Relaxed structures: Fe2Ir9Ni

In Fe2Ir9Ni, one Ni atom in 4 was replaced by Mn or Pd. All runs used one cell of 48 atoms, in which the atoms and the lattice relaxed.

Fe2Ir9Ni (P4/mmm), relaxed in PBEsol:
{"group": "P4/mmm", "cell": {"a": 3.745, "c": 11.27}, "sites": [["Fe", "2g", 0, 0, 0.3299], ["Ir", "1c", 0.5, 0.5, 0], ["Ir", "2e", 0, 0.5, 0.5], ["Ir", "2h", 0.5, 0.5, 0.3346], ["Ir", "4i", 0, 0.5, 0.1698], ["Ni", "1a", 0, 0, 0]]}

Mn substituting for Ni in Fe2Ir9Ni (P4/mmm), 1 in 4, spin-polarized, relaxed in PBEsol (doubtful):
{"group": "I4/mmm", "cell": {"a": 7.527, "c": 22.565}, "sites": [["Fe", "4e", 0, 0, 0.1659], ["Fe", "4e", 0, 0, 0.3357], ["Fe", "8g", 0, 0.5, 0.1662], ["Ir", "8h", 0.2488, 0.2488, 0], ["Ir", "16m", 0.2498, 0.2498, 0.3332], ["Ir", "16n", 0, 0.248, 0.0837], ["Ir", "16n", 0, 0.25, 0.2501], ["Ir", "16n", 0, 0.2502, 0.416], ["Mn", "2a", 0, 0, 0], ["Ni", "2b", 0, 0, 0.5], ["Ni", "4c", 0, 0.5, 0]]}

Pd substituting for Ni in Fe2Ir9Ni (P4/mmm), 1 in 4, spin-polarized, relaxed in PBEsol (doubtful):
{"group": "I4/mmm", "cell": {"a": 7.531, "c": 22.605}, "sites": [["Fe", "4e", 0, 0, 0.1651], ["Fe", "4e", 0, 0, 0.3342], ["Fe", "8g", 0, 0.5, 0.1655], ["Ir", "8h", 0.2468, 0.2468, 0.5], ["Ir", "16m", 0.2499, 0.2499, 0.1672], ["Ir", "16n", 0, 0.2502, 0.4155], ["Ir", "16n", 0, 0.2509, 0.2501], ["Ir", "16n", 0, 0.2529, 0.0853], ["Ni", "2b", 0, 0, 0.5], ["Ni", "4c", 0, 0.5, 0], ["Pd", "2a", 0, 0, 0]]}

Pd substituting for Ni in Fe2Ir9Ni (P4/mmm), 1 in 4, spin-polarized, relaxed in r2SCAN (doubtful):
{"group": "I4/mmm", "cell": {"a": 7.617, "c": 22.82}, "sites": [["Fe", "4e", 0, 0, 0.1663], ["Fe", "4e", 0, 0, 0.3334], ["Fe", "8g", 0, 0.5, 0.1655], ["Ir", "8h", 0.247, 0.247, 0.5], ["Ir", "16m", 0.2497, 0.2497, 0.3333], ["Ir", "16n", 0, 0.25, 0.25], ["Ir", "16n", 0, 0.2504, 0.4171], ["Ir", "16n", 0, 0.2531, 0.0841], ["Ni", "2b", 0, 0, 0.5], ["Ni", "4c", 0, 0.5, 0], ["Pd", "2a", 0, 0, 0]]}
